Relaxed structures: MgZn2Se2Te

In MgZn2Se2Te, a fraction x of the Zn atoms was replaced by Cd. Every composition used one cell of 12 atoms with 4 of these sites, and the atoms and the lattice relaxed.

MgZn2Se2Te (Cmc21), relaxed in LDA (SIESTA):
{"group": "Cmc2_1", "cell": {"a": 4.133, "b": 21.285, "c": 6.75}, "sites": [["Mg", "4a", 0, 0.057, 0.0122], ["Se", "4a", 0, 0.0572, 0.3927], ["Se", "4a", 0, 0.3901, 0.3674], ["Te", "4a", 0, 0.2799, 0.8644], ["Zn", "4a", 0, 0.2826, 0.4803], ["Zn", "4a", 0, 0.3931, 0.0081]]}

Mg2Zn3CdSe4Te2 (Cm), relaxed in PBEsol (VASP):
{"group": "Cm", "cell": {"a": 21.871, "b": 4.198, "c": 6.904, "beta": 90.27}, "sites": [["Cd", "2a", 0.2162, 0.5, 0.0155], ["Mg", "2a", 0.0538, 0, 0.9899], ["Mg", "2a", 0.4438, 0.5, 0.4913], ["Se", "2a", 0.0566, 0, 0.6128], ["Se", "2a", 0.103, 0.5, 0.1361], ["Se", "2a", 0.3907, 0, 0.6335], ["Se", "2a", 0.4434, 0.5, 0.1127], ["Te", "2a", 0.2198, 0.5, 0.6149], ["Te", "2a", 0.2872, 0, 0.1426], ["Zn", "2a", 0.1054, 0.5, 0.4916], ["Zn", "2a", 0.2842, 0, 0.5195], ["Zn", "2a", 0.3958, 0, 0.9894]]}

Mg2Zn3CdSe4Te2 (Cm), relaxed in LDA (SIESTA):
{"group": "Cm", "cell": {"a": 21.604, "b": 4.164, "c": 6.822, "beta": 90.21}, "sites": [["Cd", "2a", 0.2162, 0.5, 0.0172], ["Mg", "2a", 0.0544, 0, 0.9881], ["Mg", "2a", 0.4434, 0.5, 0.4899], ["Se", "2a", 0.0569, 0, 0.6105], ["Se", "2a", 0.1031, 0.5, 0.1365], ["Se", "2a", 0.3907, 0, 0.6346], ["Se", "2a", 0.4432, 0.5, 0.1107], ["Te", "2a", 0.2194, 0.5, 0.6156], ["Te", "2a", 0.2872, 0, 0.1425], ["Zn", "2a", 0.1047, 0.5, 0.4924], ["Zn", "2a", 0.2842, 0, 0.5216], ["Zn", "2a", 0.3965, 0, 0.9903]]}

MgZnCdSe2Te (Cmc21), relaxed in PBEsol (VASP):
{"group": "Cmc2_1", "cell": {"a": 4.274, "b": 22.039, "c": 6.982}, "sites": [["Cd", "4a", 0, 0.391, 0.4911], ["Mg", "4a", 0, 0.0574, 0.4905], ["Se", "4a", 0, 0.0515, 0.1217], ["Se", "4a", 0, 0.3894, 0.112], ["Te", "4a", 0, 0.2735, 0.6423], ["Zn", "4a", 0, 0.2829, 0.0174]]}

MgZnCdSe2Te (Cmc21), relaxed in LDA (SIESTA):
{"group": "Cmc2_1", "cell": {"a": 4.239, "b": 21.726, "c": 6.901}, "sites": [["Cd", "4a", 0, 0.3909, 0.4918], ["Mg", "4a", 0, 0.0578, 0.4889], ["Se", "4a", 0, 0.0521, 0.1192], ["Se", "4a", 0, 0.3896, 0.1134], ["Te", "4a", 0, 0.2733, 0.643], ["Zn", "4a", 0, 0.283, 0.0187]]}

Mg2ZnCd3Se4Te2 (Cm), relaxed in PBEsol (VASP):
{"group": "Cm", "cell": {"a": 22.291, "b": 4.324, "c": 7.069, "beta": 90.25}, "sites": [["Cd", "2a", 0.1064, 0.5, 0.4926], ["Cd", "2a", 0.2161, 0.5, 0.0136], ["Cd", "2a", 0.3949, 0, 0.9892], ["Mg", "2a", 0.0546, 0, 0.9919], ["Mg", "2a", 0.4428, 0.5, 0.4927], ["Se", "2a", 0.0513, 0, 0.6253], ["Se", "2a", 0.1034, 0.5, 0.1175], ["Se", "2a", 0.3906, 0, 0.6145], ["Se", "2a", 0.4482, 0.5, 0.1262], ["Te", "2a", 0.2262, 0.5, 0.6211], ["Te", "2a", 0.2807, 0, 0.1478], ["Zn", "2a", 0.2848, 0, 0.5176]]}

Mg2ZnCd3Se4Te2 (Cm), relaxed in LDA (SIESTA):
{"group": "Cm", "cell": {"a": 21.986, "b": 4.283, "c": 6.978, "beta": 90.26}, "sites": [["Cd", "2a", 0.1069, 0.5, 0.4933], ["Cd", "2a", 0.2157, 0.5, 0.0155], ["Cd", "2a", 0.3946, 0, 0.9894], ["Mg", "2a", 0.0548, 0, 0.9903], ["Mg", "2a", 0.4427, 0.5, 0.4914], ["Se", "2a", 0.052, 0, 0.6227], ["Se", "2a", 0.1032, 0.5, 0.1186], ["Se", "2a", 0.3908, 0, 0.6155], ["Se", "2a", 0.4474, 0.5, 0.1237], ["Te", "2a", 0.2264, 0.5, 0.6226], ["Te", "2a", 0.2805, 0, 0.1479], ["Zn", "2a", 0.285, 0, 0.5191]]}

MgCd2Se2Te (Cmc21), relaxed in LDA (SIESTA):
{"group": "Cmc2_1", "cell": {"a": 4.33, "b": 22.313, "c": 7.024}, "sites": [["Cd", "4a", 0, 0.2856, 0.02], ["Cd", "4a", 0, 0.3973, 0.4903], ["Mg", "4a", 0, 0.0545, 0.4924], ["Se", "4a", 0, 0.0521, 0.1258], ["Se", "4a", 0, 0.3976, 0.1184], ["Te", "4a", 0, 0.2814, 0.6282]]}
